Tetragonal Ga8As5N3 from first principles

Ga8As5N3 was built from GaN (Fm-3m) by replacing 62.5% of the N by As in an ordered pattern.

r2SCAN: meta-GGA DFT (VASP), gave the structure
HSE06: hybrid DFT (VASP), at the r2SCAN geometry
PET-OMat-S: machine-learned potential, relaxed for itself

Computing times, on virtual CPUs of a shared AMD EPYC server
Method | k-points | One run
r2SCAN (VASP) | 6×6×6 | 3.6 min on 12 CPUs
SCAN+rVV10 (VASP) | 6×6×6 | 6.2 min on 6 CPUs
HSE06 (VASP) | 6×6×6 | 2.2 h on 16 CPUs
PET-OMat-S | n/a | under 1 s on 1 CPU
One run is the wall time to compute the 16-atom cell from scratch, at fixed geometry with those k-points, plus any analysis of its bands, orbitals and charges, which differs between methods. HSE06 (VASP) takes its exact exchange from every second k-point along each axis.

A machine-learned potential finds that this structure, once disturbed, distorts and gains at least 389 meV per atom. HSE06 tends to make a metal's bands too wide and its moments too large, so a GGA is often nearer to measurement. The density of states is a broadened average over interpolated bands, and can be 20% or more from the value at the Fermi level itself.

data_Ga8As5N3
_symmetry_space_group_name_H-M 'I4/mmm'
_symmetry_Int_Tables_number 139
_cell_length_a 7.078
_cell_length_b 7.078
_cell_length_c 10.007
_cell_angle_alpha 90
_cell_angle_beta 90
_cell_angle_gamma 90
loop_
_atom_site_label
_atom_site_fract_x
_atom_site_fract_y
_atom_site_fract_z
As1 0.25 0.25 0.25
N1 0 0.5 0
As2 0 0 0
N2 0 0 0.5
Ga1 0.2585 0.2585 0
Ga2 0 0 0.2943
Ga3 0 0.5 0.25

Property | Method and value
Formation energy (eV/atom) | r2SCAN gives 0.333, PET-OMat-S gives 0.352
Volume per atom (Å³) | r2SCAN gives 15.66, PET-OMat-S gives 16.32
Density of states within 0.4 eV of E_F (states/eV per atom) | r2SCAN gives 0.38, HSE06 gives 0.29

It has no band gap in r2SCAN, and the states at the Fermi level are mainly As p and N p. It has none in HSE06 either.

At 0 K, PET-OMat-S finds it unstable, with imaginary vibration at the zone centre (down to 284i cm⁻¹). In r2SCAN it is unstable against its elements.